Relaxed structures: Bi2CdO4

In Bi2CdO4 at 4 GPa, every Bi atom was replaced by In, La or Gd. Each began in the structure of Bi2CdO4, and the atoms and the lattice relaxed at 4 GPa within its symmetry.

In2CdO4 (I4/mmm), at 4 GPa, relaxed in PBEsol (VASP):
{"group": "I4/mmm", "cell": {"a": 4.037, "c": 10.887}, "sites": [["Cd", "2a", 0, 0, 0], ["In", "4e", 0, 0, 0.3434], ["O", "4c", 0, 0.5, 0], ["O", "4d", 0, 0.5, 0.25]]}

La2CdO4 (I4/mmm), at 4 GPa, relaxed in PBEsol (VASP):
{"group": "I4/mmm", "cell": {"a": 4.191, "c": 11.836}, "sites": [["Cd", "2a", 0, 0, 0], ["La", "4e", 0, 0, 0.3498], ["O", "4c", 0, 0.5, 0], ["O", "4d", 0, 0.5, 0.25]]}

Gd2CdO4 (I4/mmm), at 4 GPa, spin-polarized, relaxed in PBEsol (VASP):
{"group": "I4/mmm", "cell": {"a": 4.1, "c": 11.287}, "sites": [["Cd", "2a", 0, 0, 0], ["Gd", "4e", 0, 0, 0.3471], ["O", "4c", 0, 0.5, 0], ["O", "4d", 0, 0.5, 0.25]]}
